Relaxed structures: Ba4MgIn

In Ba4MgIn, every In atom was replaced by Al, Zn, Cd or Sn. Each began in the structure of Ba4MgIn, and the atoms and the lattice relaxed within its symmetry.

Ba4MgIn (P4/mmm), relaxed in SCAN+rVV10 (VASP):
{"group": "P4/mmm", "cell": {"a": 4.299, "c": 15.436}, "sites": [["Ba", "2g", 0, 0, 0.3734], ["Ba", "2h", 0.5, 0.5, 0.1371], ["In", "1d", 0.5, 0.5, 0.5], ["Mg", "1a", 0, 0, 0]]}

Ba4MgIn (P4/mmm), relaxed in HISS (our DFT code):
{"group": "P4/mmm", "cell": {"a": 4.347, "c": 15.806}, "sites": [["Ba", "2g", 0, 0, 0.3711], ["Ba", "2h", 0.5, 0.5, 0.1347], ["In", "1d", 0.5, 0.5, 0.5], ["Mg", "1a", 0, 0, 0]]}

Ba4MgIn (P4/mmm), relaxed in HSE06 (our DFT code):
{"group": "P4/mmm", "cell": {"a": 4.345, "c": 15.759}, "sites": [["Ba", "2g", 0, 0, 0.3708], ["Ba", "2h", 0.5, 0.5, 0.1345], ["In", "1d", 0.5, 0.5, 0.5], ["Mg", "1a", 0, 0, 0]]}

Ba4MgAl (P4/mmm), relaxed in PBEsol (our DFT code):
{"group": "P4/mmm", "cell": {"a": 4.19, "c": 14.956}, "sites": [["Al", "1d", 0.5, 0.5, 0.5], ["Ba", "2g", 0, 0, 0.3756], ["Ba", "2h", 0.5, 0.5, 0.1425], ["Mg", "1a", 0, 0, 0]]}

Ba4MgAl (P4/mmm), relaxed in SCAN+rVV10 (VASP):
{"group": "P4/mmm", "cell": {"a": 4.251, "c": 15.395}, "sites": [["Al", "1d", 0.5, 0.5, 0.5], ["Ba", "2g", 0, 0, 0.3769], ["Ba", "2h", 0.5, 0.5, 0.1392], ["Mg", "1a", 0, 0, 0]]}

Ba4MgAl (P4/mmm), relaxed in HISS (our DFT code):
{"group": "P4/mmm", "cell": {"a": 4.296, "c": 15.696}, "sites": [["Al", "1d", 0.5, 0.5, 0.5], ["Ba", "2g", 0, 0, 0.3774], ["Ba", "2h", 0.5, 0.5, 0.1377], ["Mg", "1a", 0, 0, 0]]}

Ba4MgAl (P4/mmm), relaxed in HSE06 (our DFT code):
{"group": "P4/mmm", "cell": {"a": 4.291, "c": 15.646}, "sites": [["Al", "1d", 0.5, 0.5, 0.5], ["Ba", "2g", 0, 0, 0.3774], ["Ba", "2h", 0.5, 0.5, 0.1376], ["Mg", "1a", 0, 0, 0]]}

Ba4MgZn (P4/mmm), relaxed in PBEsol (our DFT code):
{"group": "P4/mmm", "cell": {"a": 4.149, "c": 14.992}, "sites": [["Ba", "2g", 0, 0, 0.3775], ["Ba", "2h", 0.5, 0.5, 0.1453], ["Mg", "1a", 0, 0, 0], ["Zn", "1d", 0.5, 0.5, 0.5]]}

Ba4MgZn (P4/mmm), relaxed in SCAN+rVV10 (VASP):
{"group": "P4/mmm", "cell": {"a": 4.216, "c": 15.444}, "sites": [["Ba", "2g", 0, 0, 0.3782], ["Ba", "2h", 0.5, 0.5, 0.1409], ["Mg", "1a", 0, 0, 0], ["Zn", "1d", 0.5, 0.5, 0.5]]}

Ba4MgZn (P4/mmm), relaxed in HISS (our DFT code):
{"group": "P4/mmm", "cell": {"a": 4.285, "c": 15.672}, "sites": [["Ba", "2g", 0, 0, 0.3776], ["Ba", "2h", 0.5, 0.5, 0.1411], ["Mg", "1a", 0, 0, 0], ["Zn", "1d", 0.5, 0.5, 0.5]]}

Ba4MgZn (P4/mmm), relaxed in HSE06 (our DFT code):
{"group": "P4/mmm", "cell": {"a": 4.279, "c": 15.632}, "sites": [["Ba", "2g", 0, 0, 0.3773], ["Ba", "2h", 0.5, 0.5, 0.1408], ["Mg", "1a", 0, 0, 0], ["Zn", "1d", 0.5, 0.5, 0.5]]}

Ba4MgCd (P4/mmm), relaxed in PBEsol (our DFT code):
{"group": "P4/mmm", "cell": {"a": 4.24, "c": 15.005}, "sites": [["Ba", "2g", 0, 0, 0.3709], ["Ba", "2h", 0.5, 0.5, 0.1417], ["Cd", "1d", 0.5, 0.5, 0.5], ["Mg", "1a", 0, 0, 0]]}

Ba4MgCd (P4/mmm), relaxed in SCAN+rVV10 (VASP):
{"group": "P4/mmm", "cell": {"a": 4.285, "c": 15.479}, "sites": [["Ba", "2g", 0, 0, 0.3735], ["Ba", "2h", 0.5, 0.5, 0.1388], ["Cd", "1d", 0.5, 0.5, 0.5], ["Mg", "1a", 0, 0, 0]]}

Ba4MgCd (P4/mmm), relaxed in HISS (our DFT code):
{"group": "P4/mmm", "cell": {"a": 4.361, "c": 15.7}, "sites": [["Ba", "2g", 0, 0, 0.3723], ["Ba", "2h", 0.5, 0.5, 0.1381], ["Cd", "1d", 0.5, 0.5, 0.5], ["Mg", "1a", 0, 0, 0]]}

Ba4MgCd (P4/mmm), relaxed in HSE06 (our DFT code):
{"group": "P4/mmm", "cell": {"a": 4.354, "c": 15.658}, "sites": [["Ba", "2g", 0, 0, 0.372], ["Ba", "2h", 0.5, 0.5, 0.1379], ["Cd", "1d", 0.5, 0.5, 0.5], ["Mg", "1a", 0, 0, 0]]}

Ba4MgSn (P4/mmm), relaxed in SCAN+rVV10 (VASP):
{"group": "P4/mmm", "cell": {"a": 4.304, "c": 15.318}, "sites": [["Ba", "2g", 0, 0, 0.3777], ["Ba", "2h", 0.5, 0.5, 0.1376], ["Mg", "1a", 0, 0, 0], ["Sn", "1d", 0.5, 0.5, 0.5]]}

Ba4MgSn (P4/mmm), relaxed in HISS (our DFT code):
{"group": "P4/mmm", "cell": {"a": 4.364, "c": 15.565}, "sites": [["Ba", "2g", 0, 0, 0.3801], ["Ba", "2h", 0.5, 0.5, 0.1371], ["Mg", "1a", 0, 0, 0], ["Sn", "1d", 0.5, 0.5, 0.5]]}

Ba4MgSn (P4/mmm), relaxed in HSE06 (our DFT code):
{"group": "P4/mmm", "cell": {"a": 4.359, "c": 15.527}, "sites": [["Ba", "2g", 0, 0, 0.3793], ["Ba", "2h", 0.5, 0.5, 0.1368], ["Mg", "1a", 0, 0, 0], ["Sn", "1d", 0.5, 0.5, 0.5]]}

Ba4MgAl (P4/mmm), held on the lattice of Ba4MgIn, relaxed in r2SCAN (our DFT code):
{"group": "P4/mmm", "cell": {"a": 4.347, "c": 15.631}, "sites": [["Al", "1d", 0.5, 0.5, 0.5], ["Ba", "2g", 0, 0, 0.3783], ["Ba", "2h", 0.5, 0.5, 0.1372], ["Mg", "1a", 0, 0, 0]]}

Ba4MgAl (P4/mmm), held on the lattice of Ba4MgIn, relaxed in PBEsol (our DFT code):
{"group": "P4/mmm", "cell": {"a": 4.257, "c": 14.977}, "sites": [["Al", "1d", 0.5, 0.5, 0.5], ["Ba", "2g", 0, 0, 0.376], ["Ba", "2h", 0.5, 0.5, 0.1412], ["Mg", "1a", 0, 0, 0]]}

Ba4MgAl (P4/mmm), held on the lattice of Ba4MgIn, relaxed in SCAN+rVV10 (VASP):
{"group": "P4/mmm", "cell": {"a": 4.299, "c": 15.436}, "sites": [["Al", "1d", 0.5, 0.5, 0.5], ["Ba", "2g", 0, 0, 0.3771], ["Ba", "2h", 0.5, 0.5, 0.1383], ["Mg", "1a", 0, 0, 0]]}

Ba4MgAl (P4/mmm), held on the lattice of Ba4MgIn, relaxed in HISS (our DFT code):
{"group": "P4/mmm", "cell": {"a": 4.347, "c": 15.807}, "sites": [["Al", "1d", 0.5, 0.5, 0.5], ["Ba", "2g", 0, 0, 0.3781], ["Ba", "2h", 0.5, 0.5, 0.1368], ["Mg", "1a", 0, 0, 0]]}

Ba4MgAl (P4/mmm), held on the lattice of Ba4MgIn, relaxed in HSE06 (our DFT code):
{"group": "P4/mmm", "cell": {"a": 4.344, "c": 15.76}, "sites": [["Al", "1d", 0.5, 0.5, 0.5], ["Ba", "2g", 0, 0, 0.378], ["Ba", "2h", 0.5, 0.5, 0.1365], ["Mg", "1a", 0, 0, 0]]}
